Relaxed structures: TlCdBr3

Films of TlCdBr3 with (001) faces were cut to different thicknesses. Each has the bulk's composition, and bare surfaces. The in-plane lattice was held at the bulk's, and all atoms relaxed.

TlCdBr3 (Pnma), relaxed in HSE06:
{"group": "Pnma", "cell": {"a": 9.688, "b": 4.187, "c": 15.625}, "sites": [["Br", "4c", 0.0194, 0.75, 0.3985], ["Br", "4c", 0.1685, 0.75, 0.9924], ["Br", "4c", 0.2201, 0.25, 0.21], ["Cd", "4c", 0.1672, 0.75, 0.5527], ["Tl", "4c", 0.0435, 0.25, 0.8221]]}

TlCdBr3 (Pnma), relaxed in r2SCAN:
{"group": "Pnma", "cell": {"a": 9.516, "b": 4.152, "c": 15.492}, "sites": [["Br", "4c", 0.0224, 0.75, 0.3962], ["Br", "4c", 0.1659, 0.75, 0.9927], ["Br", "4c", 0.214, 0.25, 0.2124], ["Cd", "4c", 0.1671, 0.75, 0.555], ["Tl", "4c", 0.0583, 0.25, 0.8231]]}

The (001) surface of TlCdBr3 (Pnma), 7.6 Å film, relaxed in HSE06:
10
Lattice="9.6771 0 0 0 4.1859 0 0 0 19.5364" pbc="T T F"
Br 7.645 3.139 6.537
Tl 0.173 1.046 7.262
Br 4.575 1.046 8.166
Cd 6.335 3.139 8.867
Br 1.661 3.139 9.681
Br 8.016 1.046 9.855
Cd 3.342 1.046 10.67
Br 5.102 3.139 11.371
Tl 9.505 3.139 12.274
Br 2.032 1.046 13

The (001) surface of TlCdBr3 (Pnma), 7.6 Å film, relaxed in PBEsol:
10
Lattice="9.3336 0 0 0 4.0983 0 0 0 19.5364" pbc="T T F"
Br 7.439 3.074 6.548
Tl 0.278 1.025 7.311
Br 4.373 1.025 8.158
Cd 6.122 3.074 8.852
Br 1.551 3.074 9.693
Br 7.783 1.025 9.844
Cd 3.211 1.025 10.684
Br 4.961 3.074 11.378
Tl 9.055 3.074 12.226
Br 1.895 1.025 12.988

The (001) surface of TlCdBr3 (Pnma), 7.6 Å film, relaxed in r2SCAN:
10
Lattice="9.526 0 0 0 4.1526 0 0 0 19.5364" pbc="T T F"
Br 7.562 3.114 6.528
Tl 0.251 1.038 7.261
Br 4.48 1.038 8.151
Cd 6.247 3.114 8.856
Br 1.599 3.114 9.693
Br 7.927 1.038 9.843
Cd 3.279 1.038 10.68
Br 5.046 3.114 11.385
Tl 9.275 3.114 12.275
Br 1.964 1.038 13.008

The (001) surface of TlCdBr3 (Pnma), 15.2 Å film, relaxed in HSE06:
20
Lattice="9.6771 0 0 0 4.1859 0 0 0 27.1434" pbc="T T F"
Br 7.694 3.139 6.421
Tl 0.211 1.046 7.19
Br 4.61 1.046 8.04
Cd 6.383 3.139 8.742
Br 1.639 3.139 9.608
Br 8.017 1.046 9.776
Cd 3.283 1.046 10.491
Br 5.079 3.139 11.232
Tl 9.285 3.139 12.46
Br 2.187 1.046 12.955
Br 7.026 1.046 14.188
Tl 4.446 3.139 14.684
Br 0.24 3.139 15.911
Cd 8.121 1.046 16.652
Br 3.178 1.046 17.367
Br 6.478 3.139 17.535
Cd 1.544 3.139 18.402
Br 9.448 1.046 19.104
Tl 5.049 1.046 19.953
Br 2.855 3.139 20.723

The (001) surface of TlCdBr3 (Pnma), 15.2 Å film, relaxed in PBEsol:
20
Lattice="9.3336 0 0 0 4.0983 0 0 0 27.1434" pbc="T T F"
Br 7.492 3.074 6.535
Tl 0.319 1.025 7.349
Br 4.412 1.025 8.131
Cd 6.172 3.074 8.827
Br 1.527 3.074 9.725
Br 7.78 1.025 9.879
Cd 3.166 1.025 10.611
Br 4.937 3.074 11.345
Tl 8.831 3.074 12.474
Br 2.033 1.025 13.039
Br 6.7 1.025 14.105
Tl 4.164 3.074 14.669
Br 0.27 3.074 15.799
Cd 7.832 1.025 16.532
Br 3.113 1.025 17.265
Br 6.193 3.074 17.418
Cd 1.506 3.074 18.316
Br 9.079 1.025 19.012
Tl 4.985 1.025 19.794
Br 2.825 3.074 20.608

The (001) surface of TlCdBr3 (Pnma), 15.2 Å film, relaxed in r2SCAN:
20
Lattice="9.526 0 0 0 4.1526 0 0 0 27.1434" pbc="T T F"
Br 7.617 3.114 6.453
Tl 0.296 1.038 7.232
Br 4.518 1.038 8.062
Cd 6.296 3.114 8.767
Br 1.587 3.114 9.652
Br 7.926 1.038 9.81
Cd 3.232 1.038 10.548
Br 5.029 3.114 11.29
Tl 9.025 3.114 12.455
Br 2.104 1.038 12.997
Br 6.867 1.038 14.146
Tl 4.262 3.114 14.689
Br 0.266 3.114 15.854
Cd 7.996 1.038 16.596
Br 3.163 1.038 17.333
Br 6.35 3.114 17.492
Cd 1.533 3.114 18.377
Br 9.281 1.038 19.081
Tl 5.059 1.038 19.911
Br 2.854 3.114 20.691

The (001) surface of TlCdBr3 (Pnma), 22.8 Å film, relaxed in HSE06:
30
Lattice="9.6771 0 0 0 4.1859 0 0 0 34.7505" pbc="T T F"
Br 7.66 3.139 6.334
Tl 0.176 1.046 7.101
Br 4.578 1.046 7.95
Cd 6.349 3.139 8.655
Br 1.606 3.139 9.514
Br 7.982 1.046 9.688
Cd 3.25 1.046 10.398
Br 5.043 3.139 11.142
Tl 9.255 3.139 12.362
Br 2.15 1.046 12.86
Br 6.968 1.046 14.093
Tl 4.4 3.139 14.598
Br 0.189 3.139 15.791
Cd 8.056 1.046 16.549
Br 3.208 1.046 17.255
Br 6.469 3.139 17.495
Cd 1.621 3.139 18.202
Br 9.488 1.046 18.96
Tl 5.277 1.046 20.153
Br 2.709 3.139 20.658
Br 7.527 3.139 21.891
Tl 0.422 1.046 22.388
Br 4.635 1.046 23.608
Cd 6.427 3.139 24.352
Br 1.695 3.139 25.062
Br 8.071 1.046 25.236
Cd 3.328 1.046 26.096
Br 5.099 3.139 26.801
Tl 9.501 3.139 27.649
Br 2.017 1.046 28.417

The (001) surface of TlCdBr3 (Pnma), 22.8 Å film, relaxed in PBEsol:
30
Lattice="9.3336 0 0 0 4.0983 0 0 0 34.7505" pbc="T T F"
Br 7.465 3.074 6.538
Tl 0.292 1.025 7.35
Br 4.384 1.025 8.132
Cd 6.144 3.074 8.829
Br 1.499 3.074 9.724
Br 7.752 1.025 9.88
Cd 3.139 1.025 10.611
Br 4.908 3.074 11.346
Tl 8.803 3.074 12.472
Br 2.003 1.025 13.037
Br 6.648 1.025 14.103
Tl 4.123 3.074 14.681
Br 0.216 3.074 15.778
Cd 7.766 1.025 16.527
Br 3.145 1.025 17.261
Br 6.189 3.074 17.489
Cd 1.567 3.074 18.224
Br 9.118 1.025 18.973
Tl 5.211 1.025 20.07
Br 2.686 3.074 20.648
Br 7.331 3.074 21.713
Tl 0.531 1.025 22.279
Br 4.425 1.025 23.404
Cd 6.194 3.074 24.14
Br 1.582 3.074 24.871
Br 7.835 1.025 25.026
Cd 3.19 1.025 25.921
Br 4.949 3.074 26.619
Tl 9.042 3.074 27.401
Br 1.869 1.025 28.213

The (001) surface of TlCdBr3 (Pnma), 22.8 Å film, relaxed in r2SCAN:
30
Lattice="9.526 0 0 0 4.1526 0 0 0 34.7505" pbc="T T F"
Br 7.584 3.114 6.386
Tl 0.264 1.038 7.164
Br 4.485 1.038 7.995
Cd 6.263 3.114 8.7
Br 1.555 3.114 9.585
Br 7.894 1.038 9.742
Cd 3.202 1.038 10.48
Br 4.996 3.114 11.223
Tl 8.993 3.114 12.386
Br 2.068 1.038 12.928
Br 6.811 1.038 14.081
Tl 4.217 3.114 14.634
Br 0.215 3.114 15.77
Cd 7.934 1.038 16.524
Br 3.182 1.038 17.262
Br 6.344 3.114 17.488
Cd 1.592 3.114 18.227
Br 9.311 1.038 18.98
Tl 5.309 1.038 20.117
Br 2.715 3.114 20.669
Br 7.458 3.114 21.823
Tl 0.533 1.038 22.365
Br 4.53 1.038 23.528
Cd 6.324 3.114 24.271
Br 1.632 3.114 25.008
Br 7.971 1.038 25.166
Cd 3.263 1.038 26.05
Br 5.041 3.114 26.756
Tl 9.262 3.114 27.586
Br 1.942 1.038 28.364
